Relaxed structures: CaAl2HfO6

Hydrostatic pressure was applied to CaAl2HfO6. The atoms and the lattice relaxed at each pressure.

CaAl2HfO6 (Imm2), unstable to distortion according to a learned potential, relaxed in PBEsol (GPAW):
{"group": "Imm2", "cell": {"a": 5.221, "b": 7.42, "c": 5.148}, "sites": [["Al", "4d", 0, 0.2441, 0.5004], ["Ca", "2a", 0, 0, 0.0125], ["Hf", "2b", 0, 0.5, 0.9635], ["O", "2a", 0, 0, 0.5873], ["O", "2b", 0, 0.5, 0.3636], ["O", "8e", 0.2329, 0.3112, 0.7681]]}

CaAl2HfO6 (Imm2), at 3 GPa, relaxed in PBEsol (GPAW):
{"group": "Imm2", "cell": {"a": 5.189, "b": 7.369, "c": 5.133}, "sites": [["Al", "4d", 0, 0.2448, 0.5002], ["Ca", "2a", 0, 0, 0.0118], ["Hf", "2b", 0, 0.5, 0.9647], ["O", "2a", 0, 0, 0.587], ["O", "2b", 0, 0.5, 0.3656], ["O", "8e", 0.2333, 0.3106, 0.7676]]}

CaAl2HfO6 (Imm2), at 6 GPa, relaxed in PBEsol (GPAW):
{"group": "Imm2", "cell": {"a": 5.16, "b": 7.321, "c": 5.119}, "sites": [["Al", "4d", 0, 0.2454, 0.5], ["Ca", "2a", 0, 0, 0.0112], ["Hf", "2b", 0, 0.5, 0.9659], ["O", "2a", 0, 0, 0.5867], ["O", "2b", 0, 0.5, 0.3675], ["O", "8e", 0.2338, 0.31, 0.7672]]}

CaAl2HfO6 (Imm2), at 9 GPa, relaxed in PBEsol (GPAW):
{"group": "Imm2", "cell": {"a": 5.132, "b": 7.278, "c": 5.106}, "sites": [["Al", "4d", 0, 0.246, 0.5002], ["Ca", "2a", 0, 0, 0.9894], ["Hf", "2b", 0, 0.5, 0.033], ["O", "2a", 0, 0, 0.4136], ["O", "2b", 0, 0.5, 0.6309], ["O", "8e", 0.2341, 0.3095, 0.2332]]}

CaAl2HfO6 (Imm2), at 12 GPa, relaxed in PBEsol (GPAW):
{"group": "Imm2", "cell": {"a": 5.106, "b": 7.238, "c": 5.093}, "sites": [["Al", "4d", 0, 0.2464, 0.5003], ["Ca", "2a", 0, 0, 0.9899], ["Hf", "2b", 0, 0.5, 0.032], ["O", "2a", 0, 0, 0.4138], ["O", "2b", 0, 0.5, 0.6295], ["O", "8e", 0.2345, 0.309, 0.2336]]}
